Relaxed structures: LiZrNiIn

In LiZrNiIn, one Ni atom in 8 was replaced by Cu, Pd or Pt. All runs used one cell of 32 atoms, in which the atoms and the lattice relaxed.

Cu substituting for Ni in LiZrNiIn (F-43m), 1 in 8, spin-polarized, relaxed in r2SCAN:
{"group": "F-43m", "cell": {"a": 12.658}, "sites": [["Cu", "4d", 0.25, 0.25, 0.75], ["In", "16e", 0.1247, 0.1247, 0.8753], ["In", "16e", 0.1255, 0.1255, 0.3745], ["Li", "4a", 0, 0, 0], ["Li", "4b", 0, 0, 0.5], ["Li", "24g", 0.0003, 0.25, 0.25], ["Ni", "4c", 0.25, 0.25, 0.25], ["Ni", "24f", 0, 0, 0.2506], ["Zr", "16e", 0.123, 0.123, 0.623], ["Zr", "16e", 0.1251, 0.1251, 0.1251]]}

Cu substituting for Ni in LiZrNiIn (F-43m), 1 in 8, spin-polarized, relaxed in PBEsol:
{"group": "F-43m", "cell": {"a": 12.565}, "sites": [["Cu", "4d", 0.25, 0.25, 0.75], ["In", "16e", 0.1246, 0.1246, 0.8754], ["In", "16e", 0.1255, 0.1255, 0.3745], ["Li", "4a", 0, 0, 0], ["Li", "4b", 0, 0, 0.5], ["Li", "24g", 0.0004, 0.25, 0.25], ["Ni", "4c", 0.25, 0.25, 0.25], ["Ni", "24f", 0, 0, 0.2505], ["Zr", "16e", 0.1231, 0.1231, 0.6231], ["Zr", "16e", 0.1251, 0.1251, 0.1251]]}

Cu substituting for Ni in LiZrNiIn (F-43m), 1 in 8, spin-polarized, relaxed in r2SCAN+rVV10:
{"group": "F-43m", "cell": {"a": 12.614}, "sites": [["Cu", "4d", 0.25, 0.25, 0.75], ["In", "16e", 0.1247, 0.1247, 0.8753], ["In", "16e", 0.1255, 0.1255, 0.3745], ["Li", "4a", 0, 0, 0], ["Li", "4b", 0, 0, 0.5], ["Li", "24g", 0.0004, 0.25, 0.25], ["Ni", "4c", 0.25, 0.25, 0.25], ["Ni", "24f", 0, 0, 0.2506], ["Zr", "16e", 0.123, 0.123, 0.623], ["Zr", "16e", 0.1251, 0.1251, 0.1251]]}

Pd substituting for Ni in LiZrNiIn (F-43m), 1 in 8, relaxed in r2SCAN:
{"group": "F-43m", "cell": {"a": 12.68}, "sites": [["In", "16e", 0.1229, 0.1229, 0.8771], ["In", "16e", 0.1257, 0.1257, 0.3743], ["Li", "4a", 0, 0, 0], ["Li", "4b", 0, 0, 0.5], ["Li", "24g", 0.0025, 0.25, 0.75], ["Ni", "4c", 0.25, 0.25, 0.25], ["Ni", "24f", 0, 0, 0.2508], ["Pd", "4d", 0.25, 0.25, 0.75], ["Zr", "16e", 0.1224, 0.1224, 0.6224], ["Zr", "16e", 0.1254, 0.1254, 0.1254]]}

Pd substituting for Ni in LiZrNiIn (F-43m), 1 in 8, relaxed in PBEsol:
{"group": "F-43m", "cell": {"a": 12.587}, "sites": [["In", "16e", 0.1229, 0.1229, 0.8771], ["In", "16e", 0.1257, 0.1257, 0.3743], ["Li", "4a", 0, 0, 0], ["Li", "4b", 0, 0, 0.5], ["Li", "24g", 0.0026, 0.25, 0.75], ["Ni", "4c", 0.25, 0.25, 0.25], ["Ni", "24f", 0, 0, 0.2508], ["Pd", "4d", 0.25, 0.25, 0.75], ["Zr", "16e", 0.1224, 0.1224, 0.6224], ["Zr", "16e", 0.1254, 0.1254, 0.1254]]}

Pd substituting for Ni in LiZrNiIn (F-43m), 1 in 8, relaxed in r2SCAN+rVV10:
{"group": "F-43m", "cell": {"a": 12.636}, "sites": [["In", "16e", 0.1229, 0.1229, 0.8771], ["In", "16e", 0.1257, 0.1257, 0.3743], ["Li", "4a", 0, 0, 0], ["Li", "4b", 0, 0, 0.5], ["Li", "24g", 0.0025, 0.25, 0.75], ["Ni", "4c", 0.25, 0.25, 0.25], ["Ni", "24f", 0, 0, 0.2508], ["Pd", "4d", 0.25, 0.25, 0.75], ["Zr", "16e", 0.1224, 0.1224, 0.6224], ["Zr", "16e", 0.1253, 0.1253, 0.1253]]}

Pt substituting for Ni in LiZrNiIn (F-43m), 1 in 8, relaxed in r2SCAN:
{"group": "F-43m", "cell": {"a": 12.681}, "sites": [["In", "16e", 0.122, 0.122, 0.878], ["In", "16e", 0.1256, 0.1256, 0.3744], ["Li", "4a", 0, 0, 0], ["Li", "4b", 0, 0, 0.5], ["Li", "24g", 0.0032, 0.25, 0.75], ["Ni", "4c", 0.25, 0.25, 0.25], ["Ni", "24f", 0, 0, 0.2506], ["Pt", "4d", 0.25, 0.25, 0.75], ["Zr", "16e", 0.1228, 0.1228, 0.6228], ["Zr", "16e", 0.1257, 0.1257, 0.1257]]}

Pt substituting for Ni in LiZrNiIn (F-43m), 1 in 8, relaxed in PBEsol:
{"group": "F-43m", "cell": {"a": 12.59}, "sites": [["In", "16e", 0.1219, 0.1219, 0.8781], ["In", "16e", 0.1256, 0.1256, 0.3744], ["Li", "4a", 0, 0, 0], ["Li", "4b", 0, 0, 0.5], ["Li", "24g", 0.0033, 0.25, 0.75], ["Ni", "4c", 0.25, 0.25, 0.25], ["Ni", "24f", 0, 0, 0.2506], ["Pt", "4d", 0.25, 0.25, 0.75], ["Zr", "16e", 0.1227, 0.1227, 0.6227], ["Zr", "16e", 0.1257, 0.1257, 0.1257]]}

Pt substituting for Ni in LiZrNiIn (F-43m), 1 in 8, relaxed in r2SCAN+rVV10:
{"group": "F-43m", "cell": {"a": 12.637}, "sites": [["In", "16e", 0.122, 0.122, 0.878], ["In", "16e", 0.1256, 0.1256, 0.3744], ["Li", "4a", 0, 0, 0], ["Li", "4b", 0, 0, 0.5], ["Li", "24g", 0.0032, 0.25, 0.75], ["Ni", "4c", 0.25, 0.25, 0.25], ["Ni", "24f", 0, 0, 0.2506], ["Pt", "4d", 0.25, 0.25, 0.75], ["Zr", "16e", 0.1227, 0.1227, 0.6227], ["Zr", "16e", 0.1257, 0.1257, 0.1257]]}
